Computed properties of Pb6SSe2Te3 (C2)

This crystal was modelled from Ge6SSe2Te3 (C2; itself made from GeSe by substitution) by replacing Ge by Pb.

How was it computed?
VASP relaxed the cell in PBE, with PBE PAW potentials (S, Se, Te, Pb_d), a 500 eV cutoff, Gaussian smearing of 0.02 eV. That geometry also served for the hybrid HSE06@PBE (GPAW). A copy was also relaxed with the machine-learned potential PET-OMAD-S.

Computing times, on virtual CPUs of a shared server
Method | k-points | One run
PBE (VASP) | 4×4×4 | not given
GLLB-SC (GPAW) | 4×4×4 | 2.5 min on 4 CPUs
HSE06@PBE (GPAW) | 2×2×2 | 3 min on 4 CPUs
PET-OMAD-S | n/a | under 1 s on 1 CPU
One run is the wall time to compute the 12-atom cell from scratch, at fixed geometry with those k-points, plus any analysis of its bands, orbitals and charges, which differs between methods.

Spin-orbit coupling is left out of the properties listed below, though the crystal holds Pb and Te. The formation energy's elemental references include the S8 molecule.

Where are the atoms?
data_Pb6SSe2Te3
_symmetry_space_group_name_H-M 'C2'
_symmetry_Int_Tables_number 5
_cell_length_a 7.789
_cell_length_b 13.602
_cell_length_c 7.795
_cell_angle_alpha 90
_cell_angle_beta 109.65
_cell_angle_gamma 90
loop_
_atom_site_label
_atom_site_fract_x
_atom_site_fract_y
_atom_site_fract_z
S1 0 0.7579 0
Pb1 0.2644 0.2557 0.241
Pb2 0.2378 0.905 0.2361
Pb3 0.2455 0.5738 0.2486
Se1 0 0.9261 0.5
Se2 0 0.4189 0
Te1 0 0.2498 0.5
Te2 0 0.0926 0
Te3 0 0.5857 0.5

What does the calculation predict?
Band gap (eV): PBE gives 0.58, HSE06@PBE gives 0.91
Formation energy (eV/atom): PBE gives −0.464, PET-OMAD-S gives −0.436
Volume per atom (Å³): PBE gives 32.41, PET-OMAD-S gives 30.44
Bulk modulus (GPa): PET-OMAD-S gives 45

In PBE the gap is direct; the valence edge is mainly Te p and Pb s; the conduction edge is mainly Pb p. GLLB-SC in the program GPAW disagrees on the band gap, giving 1.24 eV.

What is known of its stability?
At 0 K, PET-OMAD-S finds no imaginary vibration at the zone centre.